Relaxed structures: Al3BP2As2

One point defect at a time was put into Al3BP2As2: B vacancy; As-on-P antisite (site 1 of 2). The perfect cell has 32 atoms. Its lattice was held, and the atoms relaxed.

Al3BP2As2 (R3m), relaxed in r2SCAN:
{"group": "R3m", "cell": {"a": 3.793, "c": 37.571}, "sites": [["Al", "3a", 0, 0, 0.5017], ["Al", "3a", 0, 0, 0.75], ["Al", "3a", 0, 0, 0.9982], ["As", "3a", 0, 0, 0.1932], ["As", "3a", 0, 0, 0.9326], ["B", "3a", 0, 0, 0.2485], ["P", "3a", 0, 0, 0.4388], ["P", "3a", 0, 0, 0.687]]}

Al3BP2As2 (R3m), relaxed in PBEsol:
{"group": "R3m", "cell": {"a": 3.779, "c": 37.574}, "sites": [["Al", "3a", 0, 0, 0.5016], ["Al", "3a", 0, 0, 0.7499], ["Al", "3a", 0, 0, 0.998], ["As", "3a", 0, 0, 0.1936], ["As", "3a", 0, 0, 0.9323], ["B", "3a", 0, 0, 0.2487], ["P", "3a", 0, 0, 0.4389], ["P", "3a", 0, 0, 0.687]]}

A neutral B vacancy in Al3BP2As2 (R3m), 32-atom cell, spin-polarized, relaxed in r2SCAN:
{"group": "R3m", "cell": {"a": 7.586, "c": 37.571}, "sites": [["Al", "3a", 0, 0, 0.0035], ["Al", "3a", 0, 0, 0.2457], ["Al", "3a", 0, 0, 0.5006], ["Al", "9b", 0.0092, 0.5046, 0.0014], ["Al", "9b", 0.0246, 0.5123, 0.4967], ["Al", "9b", 0.1678, 0.3357, 0.5844], ["As", "3a", 0, 0, 0.0692], ["As", "3a", 0, 0, 0.7941], ["As", "9b", 0.0007, 0.5004, 0.809], ["As", "9b", 0.046, 0.523, 0.0675], ["B", "9b", 0.1721, 0.3441, 0.0877], ["P", "3a", 0, 0, 0.3085], ["P", "3a", 0, 0, 0.5634], ["P", "9b", 0.0062, 0.5031, 0.56], ["P", "9b", 0.1669, 0.3337, 0.6479]]}

A neutral B vacancy in Al3BP2As2 (R3m), 32-atom cell, spin-polarized, relaxed in PBEsol:
{"group": "R3m", "cell": {"a": 7.558, "c": 37.574}, "sites": [["Al", "3a", 0, 0, 0.0042], ["Al", "3a", 0, 0, 0.2451], ["Al", "3a", 0, 0, 0.5011], ["Al", "9b", 0.0097, 0.5049, 0.0022], ["Al", "9b", 0.0309, 0.5154, 0.496], ["Al", "9b", 0.1681, 0.3363, 0.5848], ["As", "3a", 0, 0, 0.0699], ["As", "3a", 0, 0, 0.7884], ["As", "9b", 0.0011, 0.5006, 0.8088], ["As", "9b", 0.0401, 0.52, 0.0687], ["B", "9b", 0.1722, 0.3445, 0.0877], ["P", "3a", 0, 0, 0.3084], ["P", "3a", 0, 0, 0.5638], ["P", "9b", 0.0082, 0.5041, 0.5594], ["P", "9b", 0.1668, 0.3336, 0.6482]]}

A neutral As-on-P antisite (site 1 of 2) in Al3BP2As2 (R3m), 32-atom cell, relaxed in r2SCAN:
{"group": "R3m", "cell": {"a": 7.586, "c": 37.571}, "sites": [["Al", "3a", 0, 0, 0.0019], ["Al", "3a", 0, 0, 0.2484], ["Al", "3a", 0, 0, 0.4983], ["Al", "9b", 0.0004, 0.5002, 0.25], ["Al", "9b", 0.0005, 0.5002, 0.4982], ["Al", "9b", 0.1698, 0.3397, 0.3356], ["As", "3a", 0, 0, 0.0675], ["As", "3a", 0, 0, 0.3128], ["As", "3a", 0, 0, 0.8069], ["As", "9b", 0.0001, 0.5, 0.8068], ["As", "9b", 0.1673, 0.3346, 0.401], ["B", "3a", 0, 0, 0.7519], ["B", "9b", 0.0003, 0.5001, 0.7516], ["P", "3a", 0, 0, 0.5611], ["P", "9b", 0.0015, 0.5008, 0.5609], ["P", "9b", 0.1669, 0.3338, 0.6463]]}

A neutral As-on-P antisite (site 1 of 2) in Al3BP2As2 (R3m), 32-atom cell, relaxed in PBEsol:
{"group": "R3m", "cell": {"a": 7.558, "c": 37.574}, "sites": [["Al", "3a", 0, 0, 0.0022], ["Al", "3a", 0, 0, 0.2484], ["Al", "3a", 0, 0, 0.4983], ["Al", "9b", 0.0004, 0.5002, 0.2501], ["Al", "9b", 0.0005, 0.5002, 0.4983], ["Al", "9b", 0.17, 0.34, 0.3359], ["As", "3a", 0, 0, 0.0678], ["As", "3a", 0, 0, 0.3128], ["As", "3a", 0, 0, 0.8065], ["As", "9b", 0.0001, 0.5, 0.8064], ["As", "9b", 0.1673, 0.3345, 0.4013], ["B", "3a", 0, 0, 0.7517], ["B", "9b", 0.0003, 0.5001, 0.7514], ["P", "3a", 0, 0, 0.561], ["P", "9b", 0.0018, 0.5009, 0.5608], ["P", "9b", 0.167, 0.3339, 0.6462]]}
